Relaxed structures: WMo3Se6Te2

One point defect at a time was put into WMo3Se6Te2: W-on-Se antisite (site 1 of 3); O interstitial. The perfect cell has 24 atoms. Its lattice was held, and the atoms relaxed.

A neutral W-on-Se antisite (site 1 of 3) in WMo3Se6Te2 (Imm2), 24-atom cell, spin-polarized, relaxed in r2SCAN+rVV10:
24
Lattice="-3.3605 0 5.8197 -3.3606 0 -5.8198 1.6803 -13.4623 2.9099" pbc="T T T"
Mo -3.349 -0.067 -3.939
Se -3.337 -1.719 -2.03
Mo -3.362 -6.712 -1.874
W -5.023 -0.062 -1.117
W -1.663 -0.046 -1.126
Se -1.684 -8.335 -0.867
W -1.873 -5.004 -0.749
Te -1.665 -1.924 0.823
Se -1.669 -11.857 0.872
Te -5.026 -1.903 0.869
Mo -5.022 -6.647 1.048
Mo -1.669 -6.708 1.089
Mo -3.339 -0.071 1.881
Se 0.054 -8.37 1.993
Se -3.366 -5.001 2.036
Se 0.024 -5.032 2.024
Se -3.398 -8.305 2.057
Te -3.343 -11.679 3.781
Te 0.015 -11.672 3.776
Se -3.348 -1.72 3.791
Mo -3.415 -6.625 4.006
Se -1.662 -4.999 4.931
Se -1.715 -8.307 4.953
Se -1.656 -11.858 6.69

A neutral W-on-Se antisite (site 1 of 3) in WMo3Se6Te2 (Imm2), 24-atom cell, spin-polarized, relaxed in rVV10 (doubtful):
24
Lattice="-3.4167 0 5.9109 -3.4131 0 -5.9088 1.7065 -13.4986 2.9544" pbc="T T T"
Mo -3.417 -0.059 -4.015
Se -3.41 -1.743 -2.077
Mo -3.309 -6.665 -1.804
W -1.705 -0.039 -1.161
W -5.125 -0.057 -1.147
Se -1.702 -8.471 -0.853
W -1.721 -4.982 -0.816
Te -1.708 -1.946 0.824
Se -1.715 -11.857 0.872
Te -5.125 -1.927 0.871
Mo -1.701 -6.697 1.023
Mo -5.118 -6.682 1.099
Mo -3.414 -0.065 1.899
Se -3.44 -8.368 2.078
Se 0.037 -8.38 2.071
Se -3.423 -5.024 2.083
Se 0.01 -5.027 2.083
Te -3.413 -11.674 3.825
Te -0.006 -11.672 3.818
Se -3.422 -1.748 3.834
Mo -3.526 -6.668 4.11
Se -1.712 -5.025 5.029
Se -1.709 -8.357 5.053
Se -1.704 -11.854 6.779

A neutral O interstitial in WMo3Se6Te2 (Imm2), 24-atom cell, relaxed in r2SCAN+rVV10:
25
Lattice="-3.3605 0 5.8197 -3.3606 0 -5.8198 1.6803 -13.4623 2.9099" pbc="T T T"
Mo -3.366 -6.732 -1.976
Se -3.377 -1.646 -1.905
O -2.592 -4.793 -1.525
Se -1.661 -8.327 -0.987
Mo -1.691 -13.452 -0.894
Se -1.095 -4.94 -0.68
Se -1.693 -11.785 1.004
Mo -4.996 -6.782 0.963
Mo -1.613 -6.794 1.008
Te -5.053 -1.836 0.991
Te -1.699 -1.825 0.998
W -0.014 -13.452 1.916
W -3.374 -13.448 1.918
Se -3.314 -8.458 1.923
Se -3.321 -5.158 1.936
Se 0.035 -5.156 1.914
Se 0.06 -8.442 1.95
Te -3.376 -11.605 3.903
Te -0.011 -11.613 3.902
Mo -3.265 -6.809 3.864
Se -3.373 -1.648 3.912
Se -1.66 -5.158 4.84
Mo -1.698 -13.448 4.925
Se -1.607 -8.441 4.851
Se -1.695 -11.787 6.825

A neutral O interstitial in WMo3Se6Te2 (Imm2), 24-atom cell, relaxed in rVV10 (doubtful: it relaxed to a cell whose proportions differ from the given one's by over 8%):
25
Lattice="-3.4167 0 5.9109 -3.4131 0 -5.9088 1.7065 -13.4986 2.9544" pbc="T T T"
Mo -3.422 -6.754 -2.008
Se -3.434 -1.678 -1.933
O -2.649 -4.789 -1.556
Se -1.684 -8.373 -1.003
Mo -1.719 -13.489 -0.905
Se -1.11 -4.929 -0.695
Se -1.722 -11.791 1.021
Mo -5.074 -6.801 0.981
Mo -1.636 -6.812 1.024
Te -5.136 -1.867 1.011
Te -1.73 -1.855 1.018
W -3.43 -13.485 1.949
W -0.017 -13.489 1.946
Se 0.041 -5.145 1.945
Se -3.362 -8.506 1.952
Se 0.063 -8.492 1.978
Se -3.371 -5.148 1.967
Mo -3.315 -6.829 3.923
Te -3.434 -11.612 3.967
Te -0.014 -11.621 3.965
Se -3.43 -1.678 3.973
Se -1.633 -8.49 4.929
Se -1.684 -5.148 4.918
Mo -1.729 -13.484 5.003
Se -1.726 -11.794 6.932
